Relaxed structures: NiNb2S6

One point defect at a time was put into NiNb2S6: S vacancy (next to 2 Nb and 1 Ni); Nb interstitial. The perfect cell has 27 atoms. Its lattice was held, and the atoms relaxed.

A neutral S vacancy (next to 2 Nb and 1 Ni) in NiNb2S6 (C2/m), 27-atom cell, relaxed in r2SCAN+rVV10:
26
Lattice="5.9543 -4.921 0.1767 5.9543 4.921 0.1767 -4.8595 0 8.598" pbc="T T T"
Ni 11.842 0 0.456
S 7.844 -1.737 1.257
S 7.844 1.737 1.257
S -1.046 0 1.996
S 4.9 -1.592 2.102
S 4.9 1.592 2.102
Nb 0.662 -1.668 2.55
Nb 0.662 1.668 2.55
Nb 6.75 0 2.707
S 1.909 0 3.821
S 1.817 -3.287 4.089
S 1.817 3.287 4.089
S 5.227 -3.258 4.871
S 5.283 0 4.867
S 5.227 3.258 4.871
Nb 0.36 0 6.186
Nb 6.318 -1.623 6.446
Nb 6.318 1.623 6.446
S 2.132 -1.631 6.815
S -3.796 0 6.825
S 2.132 1.631 6.815
S -0.784 -1.61 7.68
S -0.784 1.61 7.68
S 5.122 0 7.855
Ni 1.1 -1.684 8.773
Ni 1.1 1.684 8.773

A neutral S vacancy (next to 2 Nb and 1 Ni) in NiNb2S6 (C2/m), 27-atom cell, relaxed in rVV10:
26
Lattice="5.9653 -4.968 0.1695 5.9653 4.968 0.1695 -4.8824 0 8.7197" pbc="T T T"
Ni 5.973 -1.715 0.175
Ni 5.973 1.715 0.175
Ni 11.869 0 0.429
S 7.887 -1.759 1.277
S 7.887 1.759 1.277
S -1.059 0 2.011
S 4.889 -1.605 2.125
S 4.889 1.605 2.125
Nb 0.659 -1.687 2.582
Nb 0.659 1.687 2.582
Nb 6.765 0 2.732
S 1.938 0 3.845
S 1.834 -3.319 4.145
S 1.834 3.319 4.145
S 5.211 -3.293 4.926
S 5.265 0 4.92
S 5.211 3.293 4.926
Nb 0.345 0 6.276
Nb 6.316 -1.639 6.523
Nb 6.316 1.639 6.523
S 2.138 -1.645 6.908
S -3.797 0 6.913
S 2.138 1.645 6.908
S -0.822 -1.627 7.782
S -0.822 1.627 7.782
S 5.087 0 7.931

A neutral Nb interstitial in NiNb2S6 (C2/m), 27-atom cell, relaxed in r2SCAN+rVV10:
28
Lattice="5.9543 -4.921 0.1767 5.9543 4.921 0.1767 -4.8595 0 8.598" pbc="T T T"
Ni 5.982 -1.64 0.23
S 1.881 -0.004 1.054
S 7.836 1.644 1.23
S 7.894 -1.64 1.299
S -1.05 0.002 1.931
S 4.905 1.639 2.108
S 4.88 -1.64 2.164
Nb 0.707 -1.64 2.484
Nb 0.727 1.652 2.47
Nb 6.681 -0.012 2.646
S 1.875 -3.323 4.057
S 1.875 0.042 4.057
S 1.765 3.281 4.066
S -0.63 -1.64 4.725
S 5.217 -3.317 4.818
S 5.217 0.036 4.818
Nb 3.43 -1.64 4.953
Nb 0.377 0.055 6.282
Nb 6.283 -1.64 6.425
Nb 6.331 1.585 6.459
S 2.122 1.656 6.839
S 2.197 -1.64 6.921
S 8.076 -0.016 7.016
S -0.747 -1.64 7.683
S -0.85 1.632 7.685
S 5.104 0.008 7.861
Ni 1.068 1.651 8.758
Ni 7.022 -0.011 8.935

A neutral Nb interstitial in NiNb2S6 (C2/m), 27-atom cell, relaxed in rVV10:
28
Lattice="5.9653 -4.968 0.1695 5.9653 4.968 0.1695 -4.8824 0 8.7197" pbc="T T T"
Ni 5.991 -1.656 0.227
S 1.911 -0.006 1.075
S 7.876 1.662 1.245
S 7.939 -1.656 1.312
S -1.071 0.003 1.955
S 4.894 1.653 2.125
S 4.869 -1.656 2.183
Nb 0.699 -1.656 2.514
Nb 0.731 1.673 2.496
Nb 6.696 -0.017 2.666
S 1.872 -3.364 4.113
S 1.872 0.052 4.113
S 1.792 3.312 4.119
S 5.215 -3.35 4.868
S 5.215 0.038 4.868
Nb 3.413 -1.656 5.005
S 5.297 3.312 4.958
Nb 0.358 0.057 6.369
Nb 6.295 -1.656 6.503
Nb 6.323 1.599 6.539
S 2.135 1.667 6.928
S 2.207 -1.656 7.013
S 8.101 -0.011 7.098
S -0.789 -1.656 7.781
S -0.887 1.651 7.778
S 5.078 0.005 7.947
Ni 1.058 1.666 8.872
Ni 7.023 -0.01 9.042
